Trigonal ScGa3B3 from first principles

ScGa3B3 was derived from GdGa3B3 (R3m; itself made from LaB6 by substitution) by replacing Gd by Sc.

PBEsol: plane-wave DFT (VASP), gave the structure
MACE-MPA-0: machine-learned potential, relaxed for itself

Computing times, on virtual CPUs of a shared server
Method | k-points | One run
PBEsol (VASP) | 7×7×7 | 67 s on 2 CPUs
r2SCAN (VASP) | 7×7×7 | 4.2 min on 2 CPUs
MACE-MPA-0 | n/a | under 1 s on 1 CPU
One run is the wall time to compute the 7-atom cell from scratch, at fixed geometry with those k-points, plus any analysis of its bands, orbitals and charges, which differs between methods.

A machine-learned potential finds that this structure, once disturbed, distorts and gains at least 149 meV per atom. The density of states is a broadened average over interpolated bands, and can be 20% or more from the value at the Fermi level itself.

Method | Formation energy (eV/atom) | Volume per atom (Å³) | Density of states at E_F (states/eV per atom)
PBEsol | 0.273 | 16.36 | 0.36
MACE-MPA-0 | 0.233 | 16.20 | n/a

It has no band gap in PBEsol, and the states at the Fermi level are mainly Sc d.

At 0 K, MACE-MPA-0 finds it unstable, with imaginary vibration at the zone centre (down to 83i cm⁻¹). In PBEsol it is unstable against its elements.

data_ScGa3B3
_symmetry_space_group_name_H-M 'R3m'
_symmetry_Int_Tables_number 160
_cell_length_a 7.789
_cell_length_b 7.789
_cell_length_c 6.54
_cell_angle_alpha 90
_cell_angle_beta 90
_cell_angle_gamma 120
loop_
_atom_site_label
_atom_site_fract_x
_atom_site_fract_y
_atom_site_fract_z
B1 0.1459 0.073 0.6366
Ga1 0.1039 0.5519 0.0399
Sc1 0 0 0.9705